Tetragonal Ti5Ru4Pd from first principles

The starting structure is a calculated one from the Alexandria database (agm003638383).

Our DFT code relaxed the cell in r2SCAN, with our DFT code's soft PAW datasets, plane waves to 500 eV, Gaussian smearing of 0.1 eV. That geometry also served for the hybrid HSE06 (our DFT code). A copy was also relaxed with PBEsol (our DFT code) and the machine-learned potential PET-OMat-S.

Computing times, on virtual CPUs of a shared AMD EPYC server
Method | k-points | One run
r2SCAN (our DFT code) | 11×11×2 | 49 s on 1 CPU
r2SCAN (VASP) | 11×11×2 | not given
PBEsol (our DFT code) | 11×11×2 | 33 s on 1 CPU
r2SCAN (VASP, second run) | 11×11×2 | not given
HSE06 (our DFT code) | 10×10×2 | 36 s on 6 CPUs
PET-OMat-S | n/a | under 1 s on 1 CPU
One run is the wall time to compute the 10-atom cell from scratch, at fixed geometry with those k-points, plus any analysis of its bands, orbitals and charges, which differs between methods.

HSE06 tends to make a metal's bands too wide and its moments too large, so a GGA is often nearer to measurement. The density of states is a broadened average over interpolated bands, and can be 20% or more from the value at the Fermi level itself.

Property | Method and value
Formation energy (eV/atom) | r2SCAN gives −0.762, PBEsol gives −0.693, PET-OMat-S gives −0.687
Volume per atom (Å³) | r2SCAN gives 14.64, PBEsol gives 14.35, PET-OMat-S gives 14.87
Bulk modulus (GPa) | PBEsol gives 218, PET-OMat-S gives 190
Density of states at E_F (states/eV per atom) | r2SCAN gives 0.65, HSE06 gives 0.51, PBEsol gives 0.69
Shear modulus (GPa) | PBEsol gives 88, PET-OMat-S gives 79
Debye temperature from elasticity (K) | PBEsol gives 437, PET-OMat-S gives 415
Highest phonon at Γ (cm⁻¹) | PBEsol gives 355, PET-OMat-S gives 347

It has no band gap in r2SCAN. It has none in HSE06 either.

At 0 K, PBEsol finds no imaginary vibration at the zone centre.

data_Ti5Ru4Pd
_symmetry_space_group_name_H-M 'P4/mmm'
_symmetry_Int_Tables_number 123
_cell_length_a 3.082
_cell_length_b 3.082
_cell_length_c 15.411
_cell_angle_alpha 90
_cell_angle_beta 90
_cell_angle_gamma 90
loop_
_atom_site_label
_atom_site_fract_x
_atom_site_fract_y
_atom_site_fract_z
Ti1 0 0 0
Ti2 0 0 0.1976
Ti3 0 0 0.3939
Ru1 0.5 0.5 0.0992
Ru2 0.5 0.5 0.2984
Pd1 0.5 0.5 0.5